Relaxed structures from a DFT study of 3C-SiC (F-43m) with B on 6.25% of the Si sites (3.0×10²¹ cm⁻³); periodic array of neutral dopants, at the undoped r2SCAN lattice

They can include metastable forms, forms that only their symmetry keeps from distorting, and reference structures, such as a clean host or a free molecule. Many lattices were held, and may come from another functional.

A doped cell (BSi15C16), relaxed in r2SCAN on the undoped crystal's lattice:
{"group": "I-43m", "cell": {"a": 8.713}, "sites": [["B", "2a", 0, 0, 0], ["C", "8c", 0.1173, 0.1173, 0.1173], ["C", "24g", 0.1249, 0.3741, 0.3741], ["Si", "6b", 0, 0, 0.5], ["Si", "24g", 0.0001, 0.247, 0.753]]}
